Relaxed structures: Ag2MnCl4

In Ag2MnCl4, every Ag atom was replaced by Li or Cu. Each began in the structure of Ag2MnCl4, and the atoms and the lattice relaxed within its symmetry.

Ag2MnCl4 (I-4), spin-polarized, relaxed in HSE06 (VASP):
{"group": "I-4", "cell": {"a": 5.834, "c": 12.008}, "sites": [["Ag", "2a", 0, 0, 0], ["Ag", "2d", 0, 0.5, 0.75], ["Cl", "8g", 0.232, 0.2337, 0.3826], ["Mn", "2b", 0, 0, 0.5]]}

Ag2MnCl4 (I-4), spin-polarized, relaxed in PBEsol (GPAW):
{"group": "I-4", "cell": {"a": 5.632, "c": 11.179}, "sites": [["Ag", "2a", 0, 0, 0], ["Ag", "2d", 0, 0.5, 0.75], ["Cl", "8g", 0.2171, 0.2511, 0.3744], ["Mn", "2b", 0, 0, 0.5]]}

Ag2MnCl4 (I-4), spin-polarized, relaxed in r2SCAN (VASP):
{"group": "I-4", "cell": {"a": 5.781, "c": 11.036}, "sites": [["Ag", "2a", 0, 0, 0], ["Ag", "2d", 0, 0.5, 0.75], ["Cl", "8g", 0.2146, 0.2512, 0.3739], ["Mn", "2b", 0, 0, 0.5]]}

Li2MnCl4 (I-4), spin-polarized, relaxed in PBEsol (GPAW) (doubtful: two programs disagree under PBEsol):
{"group": "I-4", "cell": {"a": 5.442, "c": 11.047}, "sites": [["Cl", "8g", 0.2453, 0.7512, 0.6232], ["Li", "2a", 0, 0, 0], ["Li", "2d", 0, 0.5, 0.75], ["Mn", "2b", 0, 0, 0.5]]}

Li2MnCl4 (I-4), spin-polarized, relaxed in r2SCAN (VASP) (doubtful: two programs disagree under PBEsol):
{"group": "I-4", "cell": {"a": 5.476, "c": 10.977}, "sites": [["Cl", "8g", 0.2458, 0.2539, 0.8762], ["Li", "2a", 0, 0, 0], ["Li", "2d", 0, 0.5, 0.75], ["Mn", "2b", 0, 0, 0.5]]}

Cu2MnCl4 (I-4), spin-polarized, relaxed in PBEsol (GPAW):
{"group": "I-4", "cell": {"a": 5.289, "c": 10.665}, "sites": [["Cl", "8g", 0.243, 0.7512, 0.1285], ["Cu", "2a", 0, 0, 0], ["Cu", "2d", 0, 0.5, 0.75], ["Mn", "2b", 0, 0, 0.5]]}

Cu2MnCl4 (I-4), spin-polarized, relaxed in r2SCAN (VASP):
{"group": "I-4", "cell": {"a": 5.366, "c": 10.755}, "sites": [["Cl", "8g", 0.2443, 0.7529, 0.1279], ["Cu", "2a", 0, 0, 0], ["Cu", "2d", 0, 0.5, 0.75], ["Mn", "2b", 0, 0, 0.5]]}
